Relaxed structures: Ga2AsSb

In Ga2AsSb, every Ga atom was replaced by Al or In. Each began in the structure of Ga2AsSb, and the atoms and the lattice relaxed within its symmetry.

Ga2AsSb (R3m), relaxed in LDA (CP2K):
{"group": "R3m", "cell": {"a": 4.137, "c": 40.491}, "sites": [["As", "3a", 0, 0, 0.4352], ["As", "3a", 0, 0, 0.6898], ["Ga", "3a", 0, 0, 0.0047], ["Ga", "3a", 0, 0, 0.2498], ["Ga", "3a", 0, 0, 0.4953], ["Ga", "3a", 0, 0, 0.7501], ["Sb", "3a", 0, 0, 0.1854], ["Sb", "3a", 0, 0, 0.9398]]}

In2AsSb (R3m), relaxed in r2SCAN (VASP):
{"group": "R3m", "cell": {"a": 4.481, "c": 43.934}, "sites": [["As", "3a", 0, 0, 0.3103], ["As", "3a", 0, 0, 0.5649], ["In", "3a", 0, 0, 0.2499], ["In", "3a", 0, 0, 0.5047], ["In", "3a", 0, 0, 0.7502], ["In", "3a", 0, 0, 0.9954], ["Sb", "3a", 0, 0, 0.06], ["Sb", "3a", 0, 0, 0.8145]]}

In2AsSb (R3m), relaxed in LDA (CP2K):
{"group": "R3m", "cell": {"a": 4.426, "c": 43.36}, "sites": [["As", "3a", 0, 0, 0.3105], ["As", "3a", 0, 0, 0.565], ["In", "3a", 0, 0, 0.2499], ["In", "3a", 0, 0, 0.5046], ["In", "3a", 0, 0, 0.7502], ["In", "3a", 0, 0, 0.9954], ["Sb", "3a", 0, 0, 0.06], ["Sb", "3a", 0, 0, 0.8144]]}

Al2AsSb (R3m), held on the lattice of Ga2AsSb, relaxed in r2SCAN (VASP):
{"group": "R3m", "cell": {"a": 4.178, "c": 40.931}, "sites": [["Al", "3a", 0, 0, 0.0053], ["Al", "3a", 0, 0, 0.2499], ["Al", "3a", 0, 0, 0.4945], ["Al", "3a", 0, 0, 0.75], ["As", "3a", 0, 0, 0.4346], ["As", "3a", 0, 0, 0.69], ["Sb", "3a", 0, 0, 0.1852], ["Sb", "3a", 0, 0, 0.9405]]}

Al2AsSb (R3m), held on the lattice of Ga2AsSb, relaxed in LDA (CP2K):
{"group": "R3m", "cell": {"a": 4.137, "c": 40.491}, "sites": [["Al", "3a", 0, 0, 0.25], ["Al", "3a", 0, 0, 0.5052], ["Al", "3a", 0, 0, 0.7501], ["Al", "3a", 0, 0, 0.9949], ["As", "3a", 0, 0, 0.3102], ["As", "3a", 0, 0, 0.5653], ["Sb", "3a", 0, 0, 0.0597], ["Sb", "3a", 0, 0, 0.8147]]}
